Relaxed structures: RbO3Br

Biaxial strain was applied to RbO3Br in the (0001) plane. Positive strain is tensile. Indices refer to the conventional cell of the ordered crystal (R3m). The atoms and the rest of the lattice relaxed, so that the only stress is the imposed one.

RbO3Br (R3m), relaxed in r2SCAN (VASP):
{"group": "R3m", "cell": {"a": 6.198, "c": 8.061}, "sites": [["Br", "3a", 0, 0, 0.4736], ["O", "9b", 0.05, 0.525, 0.0538], ["Rb", "3a", 0, 0, 0.0009]]}

RbO3Br (R3m), relaxed in WC (GPAW):
{"group": "R3m", "cell": {"a": 6.166, "c": 8.177}, "sites": [["Br", "3a", 0, 0, 0.4737], ["O", "9b", 0.0433, 0.5216, 0.055], ["Rb", "3a", 0, 0, 0.9973]]}

RbO3Br (R3m), relaxed in BLYP (SIESTA) (doubtful: it relaxed to a cell whose proportions differ from the given one's by over 8%):
{"group": "R3m", "cell": {"a": 6.318, "c": 8.944}, "sites": [["Br", "3a", 0, 0, 0.4711], ["O", "9b", 0.04, 0.52, 0.0602], ["Rb", "3a", 0, 0, 0.9843]]}

RbO3Br (R3m), -1% biaxial strain in the (0001) plane, relaxed in r2SCAN (VASP) (doubtful):
{"group": "R3m", "cell": {"a": 6.134, "c": 8.146}, "sites": [["Br", "3a", 0, 0, 0.4732], ["O", "9b", 0.0471, 0.5235, 0.0543], ["Rb", "3a", 0, 0, 0.9999]]}

RbO3Br (R3m), -1% biaxial strain in the (0001) plane, relaxed in PBEsol (VASP):
{"group": "R3m", "cell": {"a": 6.083, "c": 8.168}, "sites": [["Br", "3a", 0, 0, 0.4735], ["O", "9b", 0.0428, 0.5214, 0.0547], ["Rb", "3a", 0, 0, 0.9984]]}

RbO3Br (R3m), -1% biaxial strain in the (0001) plane, relaxed in WC (GPAW):
{"group": "R3m", "cell": {"a": 6.104, "c": 8.263}, "sites": [["Br", "3a", 0, 0, 0.4734], ["O", "9b", 0.0404, 0.5202, 0.0555], ["Rb", "3a", 0, 0, 0.9961]]}

RbO3Br (R3m), -1% biaxial strain in the (0001) plane, relaxed in BLYP (SIESTA) (doubtful: it relaxed to a cell whose proportions differ from the given one's by over 8%):
{"group": "R3m", "cell": {"a": 6.254, "c": 9.085}, "sites": [["Br", "3a", 0, 0, 0.4707], ["O", "9b", 0.0371, 0.5185, 0.0611], ["Rb", "3a", 0, 0, 0.982]]}

RbO3Br (R3m), -0.5% biaxial strain in the (0001) plane, relaxed in r2SCAN (VASP) (doubtful):
{"group": "R3m", "cell": {"a": 6.165, "c": 8.104}, "sites": [["Br", "3a", 0, 0, 0.4733], ["O", "9b", 0.0485, 0.5242, 0.054], ["Rb", "3a", 0, 0, 0.0007]]}

RbO3Br (R3m), -0.5% biaxial strain in the (0001) plane, relaxed in PBEsol (VASP):
{"group": "R3m", "cell": {"a": 6.114, "c": 8.132}, "sites": [["Br", "3a", 0, 0, 0.4738], ["O", "9b", 0.0442, 0.5221, 0.0547], ["Rb", "3a", 0, 0, 0.9982]]}

RbO3Br (R3m), -0.5% biaxial strain in the (0001) plane, relaxed in WC (GPAW):
{"group": "R3m", "cell": {"a": 6.135, "c": 8.216}, "sites": [["Br", "3a", 0, 0, 0.4736], ["O", "9b", 0.0418, 0.5209, 0.0552], ["Rb", "3a", 0, 0, 0.9969]]}

RbO3Br (R3m), -0.5% biaxial strain in the (0001) plane, relaxed in BLYP (SIESTA) (doubtful: it relaxed to a cell whose proportions differ from the given one's by over 8%):
{"group": "R3m", "cell": {"a": 6.285, "c": 9.019}, "sites": [["Br", "3a", 0, 0, 0.4709], ["O", "9b", 0.0385, 0.5192, 0.0607], ["Rb", "3a", 0, 0, 0.983]]}

RbO3Br (R3m), +0.5% biaxial strain in the (0001) plane, relaxed in r2SCAN (VASP):
{"group": "R3m", "cell": {"a": 6.227, "c": 8.023}, "sites": [["Br", "3a", 0, 0, 0.4738], ["O", "9b", 0.0513, 0.5256, 0.0536], ["Rb", "3a", 0, 0, 0.0013]]}

RbO3Br (R3m), +0.5% biaxial strain in the (0001) plane, relaxed in PBEsol (VASP):
{"group": "R3m", "cell": {"a": 6.176, "c": 8.055}, "sites": [["Br", "3a", 0, 0, 0.4742], ["O", "9b", 0.0471, 0.5235, 0.0543], ["Rb", "3a", 0, 0, 0.9989]]}

RbO3Br (R3m), +0.5% biaxial strain in the (0001) plane, relaxed in WC (GPAW):
{"group": "R3m", "cell": {"a": 6.197, "c": 8.139}, "sites": [["Br", "3a", 0, 0, 0.4739], ["O", "9b", 0.0447, 0.5224, 0.0548], ["Rb", "3a", 0, 0, 0.9977]]}

RbO3Br (R3m), +0.5% biaxial strain in the (0001) plane, relaxed in BLYP (SIESTA) (doubtful: it relaxed to a cell whose proportions differ from the given one's by over 8%):
{"group": "R3m", "cell": {"a": 6.348, "c": 8.889}, "sites": [["Br", "3a", 0, 0, 0.4712], ["O", "9b", 0.0413, 0.5207, 0.0598], ["Rb", "3a", 0, 0, 0.9852]]}

RbO3Br (R3m), +1% biaxial strain in the (0001) plane, relaxed in r2SCAN (VASP) (doubtful):
{"group": "R3m", "cell": {"a": 6.258, "c": 7.986}, "sites": [["Br", "3a", 0, 0, 0.474], ["O", "9b", 0.0526, 0.5263, 0.0535], ["Rb", "3a", 0, 0, 0.0014]]}

RbO3Br (R3m), +1% biaxial strain in the (0001) plane, relaxed in PBEsol (VASP):
{"group": "R3m", "cell": {"a": 6.206, "c": 8.021}, "sites": [["Br", "3a", 0, 0, 0.4744], ["O", "9b", 0.0485, 0.5242, 0.0542], ["Rb", "3a", 0, 0, 0.999]]}

RbO3Br (R3m), +1% biaxial strain in the (0001) plane, relaxed in WC (GPAW):
{"group": "R3m", "cell": {"a": 6.228, "c": 8.103}, "sites": [["Br", "3a", 0, 0, 0.4741], ["O", "9b", 0.0461, 0.5231, 0.0546], ["Rb", "3a", 0, 0, 0.998]]}

RbO3Br (R3m), +1% biaxial strain in the (0001) plane, relaxed in BLYP (SIESTA) (doubtful: it relaxed to a cell whose proportions differ from the given one's by over 8%):
{"group": "R3m", "cell": {"a": 6.38, "c": 8.82}, "sites": [["Br", "3a", 0, 0, 0.4714], ["O", "9b", 0.0428, 0.5214, 0.0593], ["Rb", "3a", 0, 0, 0.9866]]}

RbO3Br (R3m), +1% biaxial strain in the (0001) plane, other dimensions held, relaxed in r2SCAN (VASP) (doubtful):
{"group": "R3m", "cell": {"a": 6.258, "c": 8.05}, "sites": [["Br", "3a", 0, 0, 0.4736], ["O", "9b", 0.0525, 0.5263, 0.054], ["Rb", "3a", 0, 0, 0.0005]]}

RbO3Br (R3m), +1% biaxial strain in the (0001) plane, other dimensions held, relaxed in PBEsol (VASP):
{"group": "R3m", "cell": {"a": 6.206, "c": 8.092}, "sites": [["Br", "3a", 0, 0, 0.4739], ["O", "9b", 0.0483, 0.5242, 0.0547], ["Rb", "3a", 0, 0, 0.9979]]}

RbO3Br (R3m), +1% biaxial strain in the (0001) plane, other dimensions held, relaxed in WC (GPAW):
{"group": "R3m", "cell": {"a": 6.228, "c": 8.178}, "sites": [["Br", "3a", 0, 0, 0.4737], ["O", "9b", 0.046, 0.523, 0.0553], ["Rb", "3a", 0, 0, 0.9965]]}

RbO3Br (R3m), +1% biaxial strain in the (0001) plane, other dimensions held, relaxed in BLYP (SIESTA) (doubtful: it relaxed to a cell whose proportions differ from the given one's by over 8%):
{"group": "R3m", "cell": {"a": 6.38, "c": 8.953}, "sites": [["Br", "3a", 0, 0, 0.4712], ["O", "9b", 0.0425, 0.5213, 0.0605], ["Rb", "3a", 0, 0, 0.9832]]}
